Relaxed structures: In5P2As2Sb

In In5P2As2Sb, every In atom was replaced by Al or Ga. Each began in the structure of In5P2As2Sb, and the atoms and the lattice relaxed within its symmetry.

Ga5P2As2Sb (I-4m2), held on the lattice of In5P2As2Sb, relaxed in PBEsol (VASP):
{"group": "I-4m2", "cell": {"a": 4.311, "c": 30.402}, "sites": [["As", "4e", 0, 0, 0.2001], ["Ga", "2c", 0, 0.5, 0.25], ["Ga", "4f", 0, 0.5, 0.0567], ["Ga", "4f", 0, 0.5, 0.6502], ["P", "4e", 0, 0, 0.3965], ["Sb", "2a", 0, 0, 0]]}
